Trigonal TiNb2V2N5 from first principles

TiNb2V2N5 was derived from TiNb2Mo2N5 (P3m1; itself made from MoN by substitution) by replacing Mo by V.

Method
Structure relaxed by r2SCAN in a DFT program. Relaxed separately: PBEsol.

Computing times, on virtual CPUs of a shared AMD EPYC server
Method | k-points | One run
r2SCAN | 13×13×2 | 43 s on 1 CPU
PBEsol | 13×13×2 | 28 s on 1 CPU
r2SCAN+SOC | 13×13×2 | 78 s on 1 CPU
HSE06 | 12×12×2 | 43 s on 4 CPUs
One run is the wall time to compute the 10-atom cell from scratch, at fixed geometry with those k-points, plus any analysis of its bands, orbitals and charges, which differs between methods.

The resistivity is only the part that phonons cause in a perfect, ordered crystal, by the Boltzmann equation with harmonic phonons and no thermal expansion. In tests, half of 74 compounds measured 1.1 to 2 times r2SCAN's value, or 1.2 to 2.1 times PBEsol's, in part from their defects. A quarter measured more, carbides often several times as much, and a few about a third less than was computed. The mean over directions is the inverse of the mean conductivity, and is near a polycrystal's value.

Structure
Trigonal, P3m1 (No. 156), with a = 2.861 Å, c = 13.710 Å
N 1a (0, 0, 0.0953), 1a (0, 0, 0.3067), 1a (0, 0, 0.4947), 1a (0, 0, 0.7078), 1a (0, 0, 0.8954)
Ti 1b (1/3, 2/3, 0.9955)
Nb 1b (1/3, 2/3, 0.1996), 1b (1/3, 2/3, 0.6016)
V 1b (1/3, 2/3, 0.4005), 1b (1/3, 2/3, 0.8029)

Stability
At 0 K, r2SCAN finds no imaginary vibration in a supercell of 500 atoms.

Properties
Property | r2SCAN | PBEsol
Formation energy (eV/atom) | −1.337 | −1.347
Volume per atom (Å³) | 9.72 | 9.54
Resistivity from phonons at 300 K (mean over directions), in μΩ cm | n/a | 37.9
Bulk modulus (GPa) | n/a | 327

It has no band gap in r2SCAN, and the states at the Fermi level are mainly Ti d and V d. It has none in HSE06 either.